Relaxed structures: InSe

In a sheet of InSe, every Se atom was replaced by S or Te. Each began in the structure of InSe, and the atoms and the in-plane lattice relaxed within its symmetry.

A sheet of InSe, relaxed in PBEsol (VASP):
4
Lattice="3.9969 0 0 -1.9985 3.4615 0 0 0 18.358" pbc="T T F"
Se 0 0 6.506
In 1.998 1.154 7.792
In 1.998 1.154 10.565
Se 0 0 11.851

A sheet of InS, held on the lattice of InSe, relaxed in PBEsol (VASP):
4
Lattice="3.997 0 0 -1.9985 3.4615 0 0 0 18.358" pbc="T T F"
S 0 0 6.687
In 1.999 1.154 7.786
In 1.999 1.154 10.572
S 0 0 11.671
